Relaxed structures: MgZnO2

In strained MgZnO2, one Mg atom in 7 was replaced by Cu, In or Sb. All runs used one cell of 28 atoms, in which the atoms and the lattice normal to the strained plane relaxed.

Cu substituting for Mg in MgZnO2 (R-3m), under -1.6% of biaxial strain in the (0001) plane ({111} on the underlying cubic axes), 1 in 7, spin-polarized, relaxed in PBE (VASP):
{"group": "R-3", "cell": {"a": 7.918, "c": 14.992}, "sites": [["Cu", "3b", 0, 0, 0.5], ["Mg", "18f", 0.0483, 0.8089, 0.1668], ["O", "6c", 0, 0, 0.247], ["O", "18f", 0.0467, 0.8091, 0.9133], ["O", "18f", 0.0488, 0.8075, 0.4181], ["Zn", "3a", 0, 0, 0], ["Zn", "18f", 0.0503, 0.8127, 0.666]]}

In substituting for Mg in MgZnO2 (R-3m), under -1.6% of biaxial strain in the (0001) plane ({111} on the underlying cubic axes), 1 in 7, relaxed in PBE (VASP):
{"group": "R-3", "cell": {"a": 7.918, "c": 15.343}, "sites": [["In", "3b", 0, 0, 0.5], ["Mg", "18f", 0.0433, 0.8106, 0.1674], ["O", "6c", 0, 0, 0.2475], ["O", "18f", 0.0434, 0.8076, 0.9122], ["O", "18f", 0.0489, 0.8005, 0.4175], ["Zn", "3a", 0, 0, 0], ["Zn", "18f", 0.0555, 0.8132, 0.6681]]}

Sb substituting for Mg in MgZnO2 (R-3m), under -1.6% of biaxial strain in the (0001) plane ({111} on the underlying cubic axes), 1 in 7, relaxed in PBE (VASP):
{"group": "R-3", "cell": {"a": 7.918, "c": 15.507}, "sites": [["Mg", "18f", 0.0413, 0.8111, 0.1676], ["O", "6c", 0, 0, 0.2478], ["O", "18f", 0.0405, 0.8051, 0.9111], ["O", "18f", 0.0496, 0.7937, 0.416], ["Sb", "3b", 0, 0, 0.5], ["Zn", "3a", 0, 0, 0], ["Zn", "18f", 0.0609, 0.8165, 0.6687]]}
